Computed properties of Ca2MnS3 (P-3m1)

This crystal was modelled from Ca2MgS3 (P-3m1) by replacing Mg by Mn.

Structure relaxed by PBEsol in the program Quantum ESPRESSO. Also run on that structure: the hybrid HSE06 (VASP) and r2SCAN+SOC (VASP).

Computing times, on virtual CPUs of a shared Intel Xeon server
Method | k-points | One run
PBEsol (Quantum ESPRESSO) | 8×8×3 | 2.9 min on 2 CPUs
r2SCAN (GPAW) | 8×8×3 | not given
r2SCAN+SOC (VASP) | 8×8×3 | not given
DD-PBE0 (VASP) | 4×4×2 | not given
HSE06 (VASP) | 4×4×2 | not given
PBEsol+DMFT (w2dynamics) | 12×12×4 | not given
One run is the wall time to compute the 6-atom cell from scratch, at fixed geometry with those k-points, plus any analysis of its bands, orbitals and charges, which differs between methods. One run of DD-PBE0 (VASP) leaves out the run for its permittivity. Semilocal runs correct the energies, forces and stresses of HSE06 (VASP) for a coarse k-mesh, and a single run's time leaves them out. DMFT's k-points and times are for primitive cells, which can have fewer atoms, and one run covers its bands and all the iterations of its loop.

The formation energy's elemental references include antiferromagnetic fcc Mn and the S8 molecule. The HSE06 k-mesh is coarse, which can put its gap about 0.05 eV off. Bulk Ca2MnS3 was computed with parallel spins. At its relaxed geometry under PBEsol, one antiparallel start ends about 30 meV per magnetic atom lower, so the moment, gap and stability given are not the ground state's.

Band gap (eV): PBEsol gives 0.46, HSE06 gives 2.31, r2SCAN+SOC gives 1.30
Formation energy (eV/atom): PBEsol gives −1.607
Spin moment per atom (μB): PBEsol gives 0.83, HSE06 gives 0.83, r2SCAN+SOC gives 0.83
Volume per atom (Å³): PBEsol gives 20.25
Bulk modulus (GPa): PBEsol gives 70
Harmonic-mean electron mass (m_e): PBEsol gives 0.499, HSE06 gives 0.409

In PBEsol the valence edge is mainly S p and Mn d; the conduction edge is mainly Mn d and Ca d. Dynamical mean-field theory (PBEsol+DMFT in w2dynamics; U = 6 eV and J = 0.76 eV on Mn d; a static U of 3 eV on S p) describes the paramagnet at 600 K. Such results depend on U and J, and a gap is typically 0.6 eV off. The paramagnet is an insulator, whose states are 35% Mn d just below the gap and 7% just above. It has a gap of about 2.6 eV and unscreened d moments of up to 4.8 μB.

At 0 K, PBEsol finds no imaginary vibration at the zone centre.

{"space_group": "P-3m1 (No. 164)", "abc_angstrom": [3.868, 3.868, 9.375], "angles": [90, 90, 120], "sites": [["Mn", "1a", 0, 0, 0], ["S", "1b", 0, 0, 0.5], ["S", "2d", 0.6667, 0.3333, 0.1451], ["Ca", "2d", 0.3333, 0.6667, 0.3231]]}

Ca has 6 S at 2.78 to 2.79 Å; Mn has 6 S at 2.62 Å.